Relaxed structures: AgAlSTe

In AgAlSTe, every Ag atom was replaced by Na, K or Au. Each began in the structure of AgAlSTe, and the atoms and the lattice relaxed within its symmetry.

KAlSTe (I212121), held on the lattice of AgAlSTe, relaxed in PBEsol (VASP):
{"group": "I2_12_12_1", "cell": {"a": 5.827, "b": 6.131, "c": 11.157}, "sites": [["Al", "4c", 0, 0.25, 0.1273], ["K", "4c", 0, 0.25, 0.5314], ["S", "4b", 0.25, 0.3793, 0], ["Te", "4a", 0.2446, 0, 0.75]]}
